Tetragonal TiV3Mn8 from first principles

This crystal was built from TiCr2 (Fd-3m) by replacing 75% of the Ti by V in an ordered pattern, then replacing Cr by Mn.

The geometry is from r2SCAN (VASP, 500 eV cutoff) under symmetry constraints. Values from PBEsol (Quantum ESPRESSO) and the machine-learned potential PET-OMat-S follow a separate relaxation.

Computing times, on virtual CPUs of a shared Intel Xeon server
Method | k-points | One run
r2SCAN (VASP) | 7×7×5 | not given
PBEsol (Quantum ESPRESSO) | 7×7×5 | 3.4 min on 8 CPUs
PET-OMat-S | n/a | under 1 s on 1 CPU
PBEsol+DMFT (w2dynamics) | 8×8×6 | not given
One run is the wall time to compute the 12-atom cell from scratch, at fixed geometry with those k-points, plus any analysis of its bands, orbitals and charges, which differs between methods. DMFT's k-points and times are for primitive cells, which can have fewer atoms, and one run covers its bands and all the iterations of its loop.

The properties listed below are for a state with no moment on Mn. The formation energy's elemental references include antiferromagnetic fcc Mn. The density of states is a broadened average over interpolated bands, and can be 20% or more from the value at the Fermi level itself. A review of the runs doubts the formation energy from r2SCAN (VASP), as a missing or small moment may come from starting with too little spin, or none.

data_TiV3Mn8
_symmetry_space_group_name_H-M 'P-4m2'
_symmetry_Int_Tables_number 115
_cell_length_a 4.64
_cell_length_b 4.64
_cell_length_c 6.556
_cell_angle_alpha 90
_cell_angle_beta 90
_cell_angle_gamma 90
loop_
_atom_site_label
_atom_site_fract_x
_atom_site_fract_y
_atom_site_fract_z
V1 0 0.5 0.255
V2 0 0 0.5
Ti1 0.5 0.5 0
Mn1 0.2479 0 0.1275
Mn2 0.5 0.2476 0.3777

Property | r2SCAN | PBEsol | PET-OMat-S
Formation energy (eV/atom) | 0.162 | −0.170 | −0.174
Volume per atom (Å³) | 11.76 | 11.59 | 12.03
Bulk modulus (GPa) | n/a | n/a | 201
Density of states within 0.4 eV of E_F (states/eV per atom) | 1.39 | 1.48 | n/a

It has no band gap in r2SCAN, and the states at the Fermi level are mainly Mn d and V d. Dynamical mean-field theory (PBEsol+DMFT in w2dynamics; U = 6 eV and J = 0.76 eV on Mn d; U = 3.7 eV and J = 0.57 eV on Ti d; U = 4.9 eV and J = 0.64 eV on V d) describes the paramagnet at 600 K. Such results depend on U and J. The paramagnet is a Fermi liquid. It has a mass enhancement of 1.5 and no large unscreened d moment.

At 0 K, PET-OMat-S finds no imaginary vibration in a supercell of 48 atoms. In r2SCAN it is unstable against its elements.